Relaxed structures: ZnGeP2

In ZnGeP2, every Zn atom was replaced by Mg or Cd. Each began in the structure of ZnGeP2, and the atoms and the lattice relaxed within its symmetry.

ZnGeP2 (P-4m2), relaxed in optB86b-vdW (VASP):
{"group": "P-4m2", "cell": {"a": 3.841, "c": 5.504}, "sites": [["Ge", "1c", 0.5, 0.5, 0.5], ["P", "2g", 0, 0.5, 0.2441], ["Zn", "1a", 0, 0, 0]]}

MgGeP2 (P-4m2), relaxed in optB86b-vdW (VASP):
{"group": "P-4m2", "cell": {"a": 3.883, "c": 5.932}, "sites": [["Ge", "1c", 0.5, 0.5, 0.5], ["Mg", "1a", 0, 0, 0], ["P", "2g", 0, 0.5, 0.2657]]}

CdGeP2 (P-4m2), relaxed in optB86b-vdW (VASP):
{"group": "P-4m2", "cell": {"a": 3.927, "c": 5.952}, "sites": [["Cd", "1a", 0, 0, 0], ["Ge", "1c", 0.5, 0.5, 0.5], ["P", "2g", 0, 0.5, 0.269]]}

CdGeP2 (P-4m2), held on the lattice of ZnGeP2, relaxed in optB86b-vdW (VASP):
{"group": "P-4m2", "cell": {"a": 3.842, "c": 5.502}, "sites": [["Cd", "1a", 0, 0, 0], ["Ge", "1c", 0.5, 0.5, 0.5], ["P", "2g", 0, 0.5, 0.2672]]}
